Orthorhombic Mg2La3ScZr2O2 from first principles

Mg2La3ScZr2O2 was built from MgSc2ZrO (P4/mmm) by replacing 75% of the Sc by La in an ordered pattern.

How was it computed?
Structure relaxed by r2SCAN in a DFT program. Relaxed separately: PBEsol and the machine-learned potential MACE-MPA-0.

Computing times, on virtual CPUs of a shared Intel Xeon server
Method | k-points | One run
r2SCAN | 7×7×7 | 6.4 min on 2 CPUs
PBEsol | 7×7×7 | 3.6 min on 1 CPU
MACE-MPA-0 | n/a | under 1 s on 1 CPU
One run is the wall time to compute the 10-atom cell from scratch, at fixed geometry with those k-points, plus any analysis of its bands, orbitals and charges, which differs between methods.

The density of states is a broadened average over interpolated bands, and can be 20% or more from the value at the Fermi level itself.

Where are the atoms?
data_Mg2La3ScZr2O2
_symmetry_space_group_name_H-M 'Fmmm'
_symmetry_Int_Tables_number 69
_cell_length_a 8.841
_cell_length_b 9.784
_cell_length_c 10.311
_cell_angle_alpha 90
_cell_angle_beta 90
_cell_angle_gamma 90
loop_
_atom_site_label
_atom_site_fract_x
_atom_site_fract_y
_atom_site_fract_z
O1 0 0.2248 0
Mg1 0.25 0 0.25
La1 0 0.25 0.25
La2 0 0 0.5
Sc1 0 0 0
Zr1 0.25 0.25 0

What does the calculation predict?
Property | Method and value
Formation energy (eV/atom) | r2SCAN gives −1.171, PBEsol gives −1.134, MACE-MPA-0 gives −1.136
Volume per atom (Å³) | r2SCAN gives 22.30, PBEsol gives 21.46, MACE-MPA-0 gives 22.47
Bulk modulus (GPa) | PBEsol gives 79, MACE-MPA-0 gives 75
Density of states within 0.4 eV of E_F (states/eV per atom) | r2SCAN gives 0.80, PBEsol gives 0.82
Shear modulus (GPa) | PBEsol gives 42, MACE-MPA-0 gives 37
Debye temperature from elasticity (K) | PBEsol gives 326, MACE-MPA-0 gives 308

It has no band gap in r2SCAN, and the states at the Fermi level are mainly Zr d and La d.

What is known of its stability?
At 0 K, r2SCAN finds it unstable, with imaginary vibration at the zone centre (down to 52i cm⁻¹).